Relaxed structures: SnSi7C3Ge5

Shear strain was applied to SnSi7C3Ge5 between [1-100] and [11-20]. The strain is the decrease of the right angle between them, in hundredths of a radian. Indices refer to the conventional cell of the ordered crystal (R3m). Only the atoms relaxed in the strained cells.

SnSi7C3Ge5 (R3m), relaxed in PBEsol:
{"group": "R3m", "cell": {"a": 3.656, "c": 72.86}, "sites": [["C", "3a", 0, 0, 0.6515], ["C", "3a", 0, 0, 0.7818], ["C", "3a", 0, 0, 0.9061], ["Ge", "3a", 0, 0, 0.0308], ["Ge", "3a", 0, 0, 0.1549], ["Ge", "3a", 0, 0, 0.2791], ["Ge", "3a", 0, 0, 0.4094], ["Ge", "3a", 0, 0, 0.5335], ["Si", "3a", 0, 0, 0.1223], ["Si", "3a", 0, 0, 0.2466], ["Si", "3a", 0, 0, 0.3769], ["Si", "3a", 0, 0, 0.5011], ["Si", "3a", 0, 0, 0.6256], ["Si", "3a", 0, 0, 0.7557], ["Si", "3a", 0, 0, 0.88], ["Sn", "3a", 0, 0, 0.9947]]}

SnSi7C3Ge5 (R3m), relaxed in r2SCAN+rVV10:
{"group": "R3m", "cell": {"a": 3.667, "c": 72.622}, "sites": [["C", "3a", 0, 0, 0.6515], ["C", "3a", 0, 0, 0.7816], ["C", "3a", 0, 0, 0.9059], ["Ge", "3a", 0, 0, 0.0309], ["Ge", "3a", 0, 0, 0.1552], ["Ge", "3a", 0, 0, 0.2794], ["Ge", "3a", 0, 0, 0.4093], ["Ge", "3a", 0, 0, 0.5336], ["Si", "3a", 0, 0, 0.1226], ["Si", "3a", 0, 0, 0.2469], ["Si", "3a", 0, 0, 0.3767], ["Si", "3a", 0, 0, 0.501], ["Si", "3a", 0, 0, 0.6255], ["Si", "3a", 0, 0, 0.7554], ["Si", "3a", 0, 0, 0.8797], ["Sn", "3a", 0, 0, 0.9948]]}

SnSi7C3Ge5 (R3m), relaxed in HSE06:
{"group": "R3m", "cell": {"a": 3.671, "c": 72.776}, "sites": [["C", "3a", 0, 0, 0.0941], ["C", "3a", 0, 0, 0.2184], ["C", "3a", 0, 0, 0.3485], ["Ge", "3a", 0, 0, 0.4663], ["Ge", "3a", 0, 0, 0.5906], ["Ge", "3a", 0, 0, 0.7205], ["Ge", "3a", 0, 0, 0.8448], ["Ge", "3a", 0, 0, 0.9692], ["Si", "3a", 0, 0, 0.1202], ["Si", "3a", 0, 0, 0.2446], ["Si", "3a", 0, 0, 0.3744], ["Si", "3a", 0, 0, 0.4989], ["Si", "3a", 0, 0, 0.6233], ["Si", "3a", 0, 0, 0.7531], ["Si", "3a", 0, 0, 0.8775], ["Sn", "3a", 0, 0, 0.0054]]}

SnSi7C3Ge5 (R3m), +0.75% shear strain between [1-100] and [11-20], relaxed in r2SCAN:
16
Lattice="3.1777 -1.8267 0 -0.0138 -3.6773 0 -1.0546 1.8346 -24.2483" pbc="T T T"
Ge 2.109 -3.669 -21.994
Si 1.055 -1.829 -21.09
Ge 1.055 -1.837 -18.716
Si 0 0.003 -17.794
C 0 0.004 -15.89
Si 2.109 -3.673 -15.331
Ge 2.109 -3.672 -12.956
Si 1.055 -1.832 -12.05
Ge 1.055 -1.839 -9.678
Si 0 0.001 -8.754
C 0 0.003 -6.851
Si 2.109 -3.675 -6.289
Ge 2.109 -3.674 -3.92
Si 1.055 -1.834 -2.997
C 1.055 -1.835 -1.108
Sn 0 0.004 -0.382

SnSi7C3Ge5 (R3m), +0.75% shear strain between [1-100] and [11-20], relaxed in PBEsol:
16
Lattice="3.1591 -1.816 0 -0.0137 -3.6557 0 -1.0485 1.8239 -24.2866" pbc="T T T"
Ge 2.097 -3.648 -22.043
Si 1.049 -1.818 -21.114
Ge 1.048 -1.828 -18.747
Si 0 0.002 -17.796
C 0 0.001 -15.897
Si 2.097 -3.65 -15.378
Ge 2.097 -3.65 -13
Si 1.048 -1.819 -12.064
Ge 1.049 -1.83 -9.699
Si 0 0.001 -8.74
C 0 0 -6.842
Si 2.097 -3.651 -6.32
Ge 2.097 -3.653 -3.948
Si 1.049 -1.821 -2.994
C 1.048 -1.823 -1.108
Sn 0 0.005 -0.387

SnSi7C3Ge5 (R3m), +0.75% shear strain between [1-100] and [11-20], relaxed in HSE06:
16
Lattice="3.1723 -1.8236 0 -0.0138 -3.671 0 -1.0528 1.8315 -24.2584" pbc="T T T"
Ge 2.106 -3.663 -22.015
Si 1.053 -1.826 -21.103
Ge 1.053 -1.834 -18.726
Si 0 0.003 -17.798
C 0 0.004 -15.897
Si 2.106 -3.667 -15.345
Ge 2.106 -3.665 -12.965
Si 1.053 -1.828 -12.053
Ge 1.053 -1.836 -9.679
Si 0 0.001 -8.748
C 0 0.002 -6.847
Si 2.106 -3.669 -6.294
Ge 2.106 -3.668 -3.92
Si 1.053 -1.831 -2.991
C 1.053 -1.832 -1.103
Sn 0 0.003 -0.39

SnSi7C3Ge5 (R3m), +1.5% shear strain between [1-100] and [11-20], relaxed in r2SCAN:
16
Lattice="3.1708 -1.8147 0 -0.0276 -3.6773 0 -1.0477 1.8307 -24.2483" pbc="T T T"
Ge 2.096 -3.662 -21.994
Si 1.048 -1.819 -21.09
Ge 1.048 -1.836 -18.716
Si 0 0.007 -17.794
C 0.001 0.008 -15.89
Si 2.095 -3.67 -15.332
Ge 2.095 -3.666 -12.956
Si 1.048 -1.824 -12.05
Ge 1.047 -1.839 -9.678
Si 0 0.003 -8.754
C 0.001 0.005 -6.851
Si 2.094 -3.673 -6.29
Ge 2.095 -3.672 -3.92
Si 1.047 -1.83 -2.997
C 1.047 -1.831 -1.108
Sn 0 0.007 -0.381

SnSi7C3Ge5 (R3m), +1.5% shear strain between [1-100] and [11-20], relaxed in PBEsol:
16
Lattice="3.1523 -1.8041 0 -0.0274 -3.6557 0 -1.0416 1.82 -24.2866" pbc="T T T"
Ge 2.084 -3.641 -22.044
Si 1.042 -1.808 -21.114
Ge 1.041 -1.829 -18.747
Si 0 0.005 -17.796
C 0.001 0.002 -15.897
Si 2.082 -3.644 -15.378
Ge 2.083 -3.644 -12.999
Si 1.041 -1.811 -12.064
Ge 1.042 -1.832 -9.699
Si 0 0.002 -8.74
C 0 0 -6.843
Si 2.082 -3.647 -6.32
Ge 2.084 -3.65 -3.948
Si 1.042 -1.815 -2.995
C 1.041 -1.818 -1.108
Sn 0 0.011 -0.387

SnSi7C3Ge5 (R3m), +1.5% shear strain between [1-100] and [11-20], relaxed in HSE06:
16
Lattice="3.1654 -1.8117 0 -0.0275 -3.671 0 -1.046 1.8276 -24.2584" pbc="T T T"
Ge 2.092 -3.655 -22.015
Si 1.046 -1.816 -21.103
Ge 1.046 -1.833 -18.726
Si 0 0.007 -17.798
C 0.001 0.008 -15.897
Si 2.092 -3.663 -15.344
Ge 2.092 -3.659 -12.965
Si 1.046 -1.82 -12.052
Ge 1.046 -1.837 -9.678
Si 0 0.002 -8.749
C 0.001 0.004 -6.848
Si 2.091 -3.667 -6.294
Ge 2.092 -3.666 -3.92
Si 1.046 -1.827 -2.991
C 1.046 -1.828 -1.103
Sn 0 0.007 -0.391

SnSi7C3Ge5 (R3m), +2.25% shear strain between [1-100] and [11-20], relaxed in r2SCAN:
16
Lattice="3.1639 -1.8028 0 -0.0414 -3.6773 0 -1.0408 1.8267 -24.2483" pbc="T T T"
Ge 2.083 -3.654 -21.994
Si 1.042 -1.81 -21.09
Ge 1.041 -1.835 -18.716
Si 0.001 0.01 -17.793
C 0.003 0.013 -15.89
Si 2.08 -3.666 -15.332
Ge 2.082 -3.66 -12.956
Si 1.041 -1.816 -12.05
Ge 1.04 -1.84 -9.679
Si 0 0.005 -8.753
C 0.002 0.007 -6.851
Si 2.079 -3.671 -6.291
Ge 2.081 -3.67 -3.921
Si 1.04 -1.825 -2.996
C 1.04 -1.827 -1.108
Sn -0.001 0.011 -0.381

SnSi7C3Ge5 (R3m), +2.25% shear strain between [1-100] and [11-20], relaxed in PBEsol:
16
Lattice="3.1454 -1.7923 0 -0.0411 -3.6557 0 -1.0348 1.816 -24.2866" pbc="T T T"
Ge 2.071 -3.633 -22.044
Si 1.036 -1.798 -21.113
Ge 1.035 -1.83 -18.747
Si 0 0.007 -17.795
C 0.002 0.003 -15.897
Si 2.068 -3.639 -15.377
Ge 2.07 -3.637 -12.999
Si 1.034 -1.802 -12.064
Ge 1.035 -1.834 -9.699
Si -0.001 0.003 -8.741
C 0.001 0.001 -6.843
Si 2.066 -3.643 -6.32
Ge 2.07 -3.647 -3.948
Si 1.035 -1.809 -2.995
C 1.034 -1.813 -1.108
Sn -0.001 0.016 -0.388

SnSi7C3Ge5 (R3m), +2.25% shear strain between [1-100] and [11-20], relaxed in r2SCAN+rVV10:
16
Lattice="3.155 -1.7977 0 -0.0413 -3.6669 0 -1.0379 1.8215 -24.2069" pbc="T T T"
Ge 2.077 -3.643 -21.96
Si 1.039 -1.804 -21.054
Ge 1.038 -1.831 -18.687
Si 0.001 0.01 -17.762
C 0.003 0.011 -15.86
Si 2.074 -3.654 -15.308
Ge 2.076 -3.649 -12.938
Si 1.038 -1.81 -12.029
Ge 1.037 -1.836 -9.664
Si 0 0.004 -8.735
C 0.002 0.005 -6.834
Si 2.073 -3.66 -6.28
Ge 2.075 -3.659 -3.916
Si 1.038 -1.819 -2.989
C 1.037 -1.821 -1.103
Sn -0.001 0.012 -0.379

SnSi7C3Ge5 (R3m), +2.25% shear strain between [1-100] and [11-20], relaxed in HSE06:
16
Lattice="3.1585 -1.7997 0 -0.0413 -3.671 0 -1.0391 1.8236 -24.2584" pbc="T T T"
Ge 2.079 -3.647 -22.015
Si 1.04 -1.806 -21.103
Ge 1.039 -1.831 -18.726
Si 0 0.01 -17.797
C 0.002 0.013 -15.897
Si 2.077 -3.659 -15.344
Ge 2.079 -3.653 -12.964
Si 1.039 -1.812 -12.052
Ge 1.039 -1.838 -9.678
Si 0 0.004 -8.749
C 0.001 0.006 -6.848
Si 2.077 -3.665 -6.294
Ge 2.078 -3.663 -3.92
Si 1.039 -1.822 -2.991
C 1.039 -1.824 -1.103
Sn 0 0.01 -0.391
